Crystal record: VPBr (P3m1)

The starting structure is that of SnS2 (P-3m1), with S replaced by equal parts of P and Br and Sn replaced by V in one ordered arrangement.

How was it computed?
We optimised the atoms and lattice with plane-wave PBE+D3(BJ) in GPAW, keeping the symmetry. We then ran LDA (VASP) on the result.

Computing times, on virtual CPUs of a shared server
Method | k-points | One run
PBE+D3(BJ) (GPAW) | 14×14×7 | 38 s on 6 CPUs
LDA (VASP) | 14×14×7 | not given
One run is the wall time to compute the 3-atom cell from scratch, at fixed geometry with those k-points, plus any analysis of its bands, orbitals and charges, which differs between methods.

The density of states is a broadened average over interpolated bands, and can be 20% or more from the value at the Fermi level itself. The formation energy's elemental references include the Br2 molecule and orthorhombic P. The Fermi velocity is from interpolated bands, which at times puts it 10 to 20% too low. Bulk VPBr was computed with parallel spins. At its relaxed geometry under PBE+D3(BJ), the lower of two antiparallel starts ends about 30 meV per magnetic atom higher, and no other order was tried.

Where are the atoms?
The crystal is trigonal (P3m1). Its primitive cell in fractional coordinates:
a, b, c = 3.359, 3.359, 5.775 Å; α, β, γ = 90°, 90°, 120°
P 0.3333 0.6667 0.2508
V 0 0 0.0272
Br 0.6667 0.3333 0.7219

What does the calculation predict?
Property | PBE+D3(BJ) | LDA
Formation energy (eV/atom) | −0.419 | n/a
Spin moment per atom (μB) | 0.33 | 0.34
Volume per atom (Å³) | 18.81 | n/a
Density of states at E_F (states/eV per atom) | 0.71 | 0.80
Mean Fermi velocity (10⁵ m/s) | 1.6 | 1.6

It has no band gap in PBE+D3(BJ), and the states at the Fermi level are mainly V d.